Ni3Pt5Si4 (I-42m)

This crystal was derived from Pt2Si (I4/mmm) by replacing 37.5% of the Pt by Ni in an ordered pattern.

How was it computed?
We optimised the atoms and lattice with plane-wave r2SCAN, keeping the symmetry. For comparison we relaxed it with the hybrid HSEsol and the machine-learned potential PET-OMat-S.

Computing times, on virtual CPUs of a shared AMD EPYC server
Method | k-points | One run
r2SCAN | 6×6×6 | 87 s on 1 CPU
HSEsol | 6×6×6 | 79 s on 8 CPUs
PET-OMat-S | n/a | 1.1 s on 1 CPU
PBEsol+DMFT (w2dynamics) | 6×6×6 | not given
One run is the wall time to compute the 12-atom cell from scratch, at fixed geometry with those k-points, plus any analysis of its bands, orbitals and charges, which differs between methods. DMFT's k-points and times are for primitive cells, which can have fewer atoms, and one run covers its bands and all the iterations of its loop.

The properties listed below are for a state with no moment on Ni. HSEsol tends to make a metal's bands too wide and its moments too large, so a GGA is often nearer to measurement. HSEsol is HSE06's screened hybrid on PBEsol in place of PBE. The density of states is a broadened average over interpolated bands, and can be 20% or more from the value at the Fermi level itself.

Where are the atoms?
Tetragonal, I-42m (No. 121), with a = 5.498 Å, c = 11.330 Å
Si 8i (0.244, 0.244, 0.1271)
Pt 4e (0, 0, 0.2501), 4c (0, 1/2, 0), 2b (0, 0, 1/2)
Ni 4d (0, 1/2, 1/4), 2a (0, 0, 0)

What does the calculation predict?
Property | r2SCAN | HSEsol | PET-OMat-S
Formation energy (eV/atom) | −0.650 | n/a | −0.616
Volume per atom (Å³) | 14.27 | 13.89 | 14.60
Bulk modulus (GPa) | 211 | n/a | 185
Density of states within 0.4 eV of E_F (states/eV per atom) | 0.38 | 0.25 | n/a
Shear modulus (GPa) | 49 | n/a | 45
Debye temperature from elasticity (K) | 276 | n/a | 268

It has no band gap in r2SCAN, and the states at the Fermi level are mainly Ni d, Pt d and Si p. It has none in HSEsol either. Dynamical mean-field theory (PBEsol+DMFT in w2dynamics; U = 8.5 eV and J = 0.93 eV on Ni d) describes the paramagnet at 600 K. Such results depend on U and J. The paramagnet is a Fermi liquid. It has a mass enhancement of 1.2 and no large unscreened d moment.

What is known of its stability?
At 0 K, PBEsol in a DFT program finds no imaginary vibration at the zone centre. Its r2SCAN energy of mixing from Pt2Si and Ni2Si in the I4/mmm structure is −23 meV/atom.